Relaxed structures: Sr3Al2SnO9

The amount of Si in Sr3Al2SnO9 was varied, by putting it in place of one Al atom in cells of 45 and 30 atoms. In each cell the atoms and the lattice relaxed.

Sr3Al2SnO9 (P-3m1), relaxed in r2SCAN+D3(BJ):
{"group": "P-3m1", "cell": {"a": 5.476, "c": 6.724}, "sites": [["Al", "2d", "1/3", "2/3", 0.1589], ["O", "3e", 0, 0.5, 0], ["O", "6i", 0.1727, 0.3454, 0.3234], ["Sn", "1b", 0, 0, 0.5], ["Sr", "1a", 0, 0, 0], ["Sr", "2d", "1/3", "2/3", 0.6733]]}

Sr3Al2SnO9 (P-3m1), relaxed in HSE06:
{"group": "P-3m1", "cell": {"a": 5.488, "c": 6.737}, "sites": [["Al", "2d", "1/3", "2/3", 0.1606], ["O", "3e", 0, 0.5, 0], ["O", "6i", 0.1723, 0.3445, 0.3235], ["Sn", "1b", 0, 0, 0.5], ["Sr", "1a", 0, 0, 0], ["Sr", "2d", "1/3", "2/3", 0.6741]]}

Sr3Al2SnO9 (P-3m1), relaxed in HISS:
{"group": "P-3m1", "cell": {"a": 5.465, "c": 6.698}, "sites": [["Al", "2d", "1/3", "2/3", 0.1623], ["O", "3e", 0, 0.5, 0], ["O", "6i", 0.1719, 0.3438, 0.3237], ["Sn", "1b", 0, 0, 0.5], ["Sr", "1a", 0, 0, 0], ["Sr", "2d", "1/3", "2/3", 0.6742]]}

Si substituting for Al in Sr3Al2SnO9 (P-3m1), 16.7% Si, relaxed in r2SCAN:
{"group": "R3", "cell": {"a": 9.478, "c": 20.159}, "sites": [["Al", "3a", 0, 0, 0.053], ["Al", "3a", 0, 0, 0.3858], ["Al", "9b", 0.0007, 0.6674, 0.9466], ["O", "9b", 0.0007, 0.8435, 0.6697], ["O", "9b", 0.0008, 0.8323, 0.3331], ["O", "9b", 0.0009, 0.5065, 0.2258], ["O", "9b", 0.0019, 0.5068, 0.5578], ["O", "9b", 0.0022, 0.1628, 0.4409], ["O", "9b", 0.1544, 0.0013, 0.7727], ["O", "9b", 0.1621, 0.8268, 0.2261], ["O", "9b", 0.1625, 0.0012, 0.1079], ["O", "9b", 0.1661, 0.6682, 0.6668], ["Si", "3a", 0, 0, 0.7201], ["Sn", "9b", 0.0015, 0.334, 0.4998], ["Sr", "3a", 0, 0, 0.2242], ["Sr", "3a", 0, 0, 0.5576], ["Sr", "3a", 0, 0, 0.8926], ["Sr", "9b", 0.0006, 0.6645, 0.7755], ["Sr", "9b", 0.0011, 0.3337, 0.9996]]}

Si substituting for Al in Sr3Al2SnO9 (P-3m1), 16.7% Si, relaxed in PBEsol:
{"group": "R3", "cell": {"a": 9.462, "c": 20.134}, "sites": [["Al", "3a", 0, 0, 0.386], ["Al", "3a", 0, 0, 0.7188], ["Al", "9b", 0.0004, 0.667, 0.2804], ["O", "9b", 0.0008, 0.8433, 0.0028], ["O", "9b", 0.0008, 0.5065, 0.5593], ["O", "9b", 0.0008, 0.8324, 0.6665], ["O", "9b", 0.002, 0.5073, 0.8912], ["O", "9b", 0.0024, 0.1627, 0.7741], ["O", "9b", 0.1545, 0.0013, 0.1057], ["O", "9b", 0.1622, 0.8267, 0.5597], ["O", "9b", 0.1622, 0.001, 0.4411], ["O", "9b", 0.1662, 0.6684, 0.0001], ["Si", "3a", 0, 0, 0.0531], ["Sn", "9b", 0.0015, 0.3341, 0.8331], ["Sr", "3a", 0, 0, 0.2263], ["Sr", "3a", 0, 0, 0.5578], ["Sr", "3a", 0, 0, 0.8909], ["Sr", "9b", 0.0006, 0.6644, 0.1088], ["Sr", "9b", 0.0015, 0.3337, 0.3329]]}

Si substituting for Al in Sr3Al2SnO9 (P-3m1), 16.7% Si, relaxed in r2SCAN+D3(BJ):
{"group": "R3", "cell": {"a": 9.447, "c": 20.092}, "sites": [["Al", "3a", 0, 0, 0.0529], ["Al", "3a", 0, 0, 0.3858], ["Al", "9b", 0.0003, 0.667, 0.9468], ["O", "9b", 0.0007, 0.8433, 0.6696], ["O", "9b", 0.0009, 0.8324, 0.3331], ["O", "9b", 0.0012, 0.5067, 0.2257], ["O", "9b", 0.0018, 0.1625, 0.4408], ["O", "9b", 0.0023, 0.5072, 0.5579], ["O", "9b", 0.1545, 0.0014, 0.7726], ["O", "9b", 0.162, 0.827, 0.2261], ["O", "9b", 0.1626, 0.0016, 0.1079], ["O", "9b", 0.1661, 0.6683, 0.6668], ["Si", "3a", 0, 0, 0.72], ["Sn", "9b", 0.0016, 0.3342, 0.4997], ["Sr", "3a", 0, 0, 0.2242], ["Sr", "3a", 0, 0, 0.5574], ["Sr", "3a", 0, 0, 0.8925], ["Sr", "9b", 0.0005, 0.6645, 0.7757], ["Sr", "9b", 0.0012, 0.3336, 0.9996]]}

Si substituting for Al in Sr3Al2SnO9 (P-3m1), 16.7% Si, relaxed in HSE06:
{"group": "R3", "cell": {"a": 9.47, "c": 20.129}, "sites": [["Al", "3a", 0, 0, 0.3866], ["Al", "3a", 0, 0, 0.7196], ["Al", "9b", 0.0014, 0.668, 0.2794], ["O", "9b", 0.0003, 0.8321, 0.6664], ["O", "9b", 0.0008, 0.8439, 0.0034], ["O", "9b", 0.0009, 0.5063, 0.5592], ["O", "9b", 0.0017, 0.506, 0.891], ["O", "9b", 0.0022, 0.1631, 0.7742], ["O", "9b", 0.1546, 0.0016, 0.1062], ["O", "9b", 0.1623, 0.8269, 0.5596], ["O", "9b", 0.1628, 0.0007, 0.441], ["O", "9b", 0.1659, 0.6679, 0.9999], ["Si", "3a", 0, 0, 0.054], ["Sn", "9b", 0.0014, 0.3338, 0.8331], ["Sr", "3a", 0, 0, 0.2259], ["Sr", "3a", 0, 0, 0.5576], ["Sr", "3a", 0, 0, 0.8918], ["Sr", "9b", 0.0002, 0.333, 0.6662], ["Sr", "9b", 0.0008, 0.6648, 0.1086]]}

Si substituting for Al in Sr3Al2SnO9 (P-3m1), 16.7% Si, relaxed in HISS:
{"group": "R3", "cell": {"a": 9.432, "c": 20.008}, "sites": [["Al", "3a", 0, 0, 0.387], ["Al", "3a", 0, 0, 0.7203], ["Al", "9b", 0.0021, 0.6686, 0.2787], ["O", "9b", 0.0008, 0.1634, 0.4408], ["O", "9b", 0.0009, 0.506, 0.5592], ["O", "9b", 0.0011, 0.8448, 0.0037], ["O", "9b", 0.0014, 0.1628, 0.7745], ["O", "9b", 0.0014, 0.5055, 0.8904], ["O", "9b", 0.1552, 0.0021, 0.1064], ["O", "9b", 0.1624, 0.8274, 0.5599], ["O", "9b", 0.1653, 0.6671, 0.3332], ["O", "9b", 0.1657, 0.6675, 0.9996], ["Si", "3a", 0, 0, 0.0546], ["Sn", "9b", 0.001, 0.3334, 0.8331], ["Sr", "3a", 0, 0, 0.225], ["Sr", "3a", 0, 0, 0.5572], ["Sr", "3a", 0, 0, 0.8928], ["Sr", "9b", 0.0011, 0.6655, 0.1085], ["Sr", "9b", 0.0016, 0.3341, 0.3331]]}

Si substituting for Al in Sr3Al2SnO9 (P-3m1), 25% Si, relaxed in r2SCAN:
30
Lattice="2.7278 -4.7247 0 2.7278 4.7247 0 0 0 13.4224" pbc="T T T"
O 1.364 -2.363 0.016
Sr 0 0 0.009
O 2.728 0 0.016
O 1.364 2.362 0.016
Al 2.728 1.575 1.09
Sr 2.728 -1.575 2.179
O 1.412 0.815 2.22
O 4.043 0.815 2.22
O 2.728 3.094 2.22
Sn 0 0 3.393
Sr 2.728 1.575 4.5
O 2.728 -3.045 4.587
O 1.454 -0.84 4.587
O 4.001 -0.84 4.587
Si 2.728 -1.575 5.652
O 1.423 -2.328 6.645
O 4.033 -2.328 6.645
O 2.728 -0.068 6.645
Sr 0 0 6.729
Al 2.728 1.575 7.763
O 1.41 0.814 8.836
O 4.046 0.814 8.836
O 2.728 3.097 8.836
Sr 2.728 -1.575 8.902
Sn 0 0 10.046
O 2.728 -3.093 11.24
O 1.413 -0.816 11.24
O 4.043 -0.816 11.24
Sr 2.728 1.575 11.24
Al 2.728 -1.575 12.357

Si substituting for Al in Sr3Al2SnO9 (P-3m1), 25% Si, relaxed in PBEsol:
30
Lattice="2.7231 -4.7166 0 2.7231 4.7166 0 0 0 13.4076" pbc="T T T"
O 1.361 -2.358 0.016
Sr 0 0 0.009
O 2.723 0 0.016
O 1.362 2.358 0.016
Al 2.723 1.572 1.082
Sr 2.723 -1.572 2.169
O 1.412 0.815 2.215
O 4.034 0.815 2.215
O 2.723 3.086 2.215
Sn 0 0 3.389
Sr 2.723 1.572 4.492
O 2.723 -3.04 4.585
O 1.452 -0.838 4.585
O 3.994 -0.838 4.585
Si 2.723 -1.572 5.651
O 1.418 -2.326 6.641
O 4.028 -2.326 6.641
O 2.723 -0.065 6.641
Sr 0 0 6.724
Al 2.723 1.572 7.743
O 1.408 0.813 8.823
O 4.038 0.813 8.823
O 2.723 3.09 8.823
Sr 2.723 -1.572 8.892
Sn 0 0 10.035
O 2.723 -3.086 11.23
O 1.412 -0.815 11.23
O 4.034 -0.815 11.23
Sr 2.723 1.572 11.233
Al 2.723 -1.572 12.351

Si substituting for Al in Sr3Al2SnO9 (P-3m1), 25% Si, relaxed in r2SCAN+D3(BJ):
30
Lattice="2.7189 -4.7093 0 2.7189 4.7093 0 0 0 13.3796" pbc="T T T"
O 1.359 -2.355 0.016
Sr 0 0 0.01
O 2.719 0 0.016
O 1.36 2.354 0.016
Al 2.719 1.57 1.085
Sr 2.719 -1.57 2.174
O 1.409 0.813 2.211
O 4.029 0.813 2.211
O 2.719 3.083 2.211
Sn 0 0 3.383
Sr 2.719 1.57 4.484
O 2.719 -3.036 4.573
O 1.45 -0.837 4.573
O 3.988 -0.837 4.573
Si 2.719 -1.57 5.635
O 1.417 -2.322 6.625
O 4.021 -2.322 6.625
O 2.719 -0.066 6.625
Sr 0 0 6.708
Al 2.719 1.57 7.733
O 1.406 0.812 8.808
O 4.031 0.812 8.808
O 2.719 3.085 8.808
Sr 2.719 -1.57 8.875
Sn 0 0 10.014
O 2.719 -3.082 11.205
O 1.409 -0.813 11.205
O 4.029 -0.813 11.205
Sr 2.719 1.57 11.201
Al 2.719 -1.57 12.319

Si substituting for Al in Sr3Al2SnO9 (P-3m1), 25% Si, relaxed in HSE06:
30
Lattice="2.7245 -4.7189 0 2.7245 4.7189 0 0 0 13.4026" pbc="T T T"
O 1.362 -2.36 0.015
Sr 0 0 0.012
O 2.724 0 0.015
O 1.363 2.359 0.015
Al 2.724 1.573 1.099
Sr 2.724 -1.573 2.183
O 1.408 0.813 2.215
O 4.041 0.813 2.215
O 2.724 3.094 2.215
Sn 0 0 3.39
Sr 2.724 1.573 4.505
O 2.724 -3.043 4.578
O 1.451 -0.838 4.578
O 3.997 -0.838 4.578
Si 2.724 -1.573 5.639
O 1.423 -2.325 6.634
O 4.026 -2.325 6.634
O 2.724 -0.07 6.634
Sr 0 0 6.72
Al 2.724 1.573 7.758
O 1.407 0.812 8.826
O 4.042 0.812 8.826
O 2.724 3.095 8.826
Sr 2.724 -1.573 8.87
Sn 0 0 10.029
O 2.724 -3.093 11.226
O 1.408 -0.813 11.226
O 4.041 -0.813 11.226
Sr 2.724 1.573 11.216
Al 2.724 -1.573 12.33

Si substituting for Al in Sr3Al2SnO9 (P-3m1), 25% Si, relaxed in HISS:
30
Lattice="2.7117 -4.6968 0 2.7117 4.6968 0 0 0 13.3361" pbc="T T T"
Sr 0 0 0.013
O 2.712 0 0.015
O 1.356 2.348 0.015
O 4.067 2.348 0.015
Al 2.712 1.566 1.105
Sr 2.712 -1.566 2.18
O 1.398 0.807 2.206
O 4.025 0.807 2.206
O 2.712 3.082 2.206
Sn 0 0 3.375
Sr 2.712 1.566 4.484
O 2.712 -3.03 4.553
O 1.443 -0.833 4.553
O 3.98 -0.833 4.553
Si 2.712 -1.566 5.606
O 1.417 -2.313 6.599
O 4.006 -2.313 6.599
O 2.712 -0.071 6.599
Sr 0 0 6.686
Al 2.712 1.566 7.722
Sr 2.712 -1.566 8.824
O 1.398 0.807 8.785
O 4.025 0.807 8.785
O 2.712 3.082 8.785
Sn 0 0 9.979
O 2.712 -3.082 11.169
O 1.399 -0.808 11.169
O 4.025 -0.808 11.169
Sr 2.712 1.566 11.152
Al 2.712 -1.566 12.259
